Relaxed structures: Al5PAs4

Biaxial strain was applied to Al5PAs4 in the (0001) plane. Positive strain is tensile. Indices refer to the conventional cell of the ordered crystal (R3m). On the cubic axes of the simpler crystal in which P and As aren't told apart, (0001) is of the type {111}. The atoms and the rest of the lattice relaxed, so that the only stress is the imposed one.

Al5PAs4 (R3m), +1% biaxial strain in the (0001) plane, relaxed in PBE (VASP):
{"group": "R3m", "cell": {"a": 4.061, "c": 49.004}, "sites": [["Al", "3a", 0, 0, 0.2017], ["Al", "3a", 0, 0, 0.4001], ["Al", "3a", 0, 0, 0.5985], ["Al", "3a", 0, 0, 0.8009], ["Al", "3a", 0, 0, 0.9994], ["As", "3a", 0, 0, 0.1511], ["As", "3a", 0, 0, 0.3495], ["As", "3a", 0, 0, 0.7503], ["As", "3a", 0, 0, 0.9487], ["P", "3a", 0, 0, 0.5498]]}

Al5PAs4 (R3m), +2% biaxial strain in the (0001) plane, relaxed in PBE (VASP):
{"group": "R3m", "cell": {"a": 4.101, "c": 48.775}, "sites": [["Al", "3a", 0, 0, 0.0005], ["Al", "3a", 0, 0, 0.1989], ["Al", "3a", 0, 0, 0.4013], ["Al", "3a", 0, 0, 0.5997], ["Al", "3a", 0, 0, 0.7982], ["As", "3a", 0, 0, 0.0514], ["As", "3a", 0, 0, 0.2499], ["As", "3a", 0, 0, 0.6506], ["As", "3a", 0, 0, 0.8491], ["P", "3a", 0, 0, 0.4503]]}

Al5PAs4 (R3m), +3% biaxial strain in the (0001) plane, relaxed in PBE (VASP):
{"group": "R3m", "cell": {"a": 4.141, "c": 48.557}, "sites": [["Al", "3a", 0, 0, 0.2019], ["Al", "3a", 0, 0, 0.4004], ["Al", "3a", 0, 0, 0.5988], ["Al", "3a", 0, 0, 0.8012], ["Al", "3a", 0, 0, 0.9996], ["As", "3a", 0, 0, 0.1508], ["As", "3a", 0, 0, 0.3492], ["As", "3a", 0, 0, 0.75], ["As", "3a", 0, 0, 0.9485], ["P", "3a", 0, 0, 0.5496]]}

Al5PAs4 (R3m), +3% biaxial strain in the (0001) plane, other dimensions held, relaxed in PBE (VASP):
{"group": "R3m", "cell": {"a": 4.141, "c": 49.242}, "sites": [["Al", "3a", 0, 0, 0.2018], ["Al", "3a", 0, 0, 0.4002], ["Al", "3a", 0, 0, 0.5986], ["Al", "3a", 0, 0, 0.801], ["Al", "3a", 0, 0, 0.9995], ["As", "3a", 0, 0, 0.1509], ["As", "3a", 0, 0, 0.3494], ["As", "3a", 0, 0, 0.7502], ["As", "3a", 0, 0, 0.9486], ["P", "3a", 0, 0, 0.5498]]}
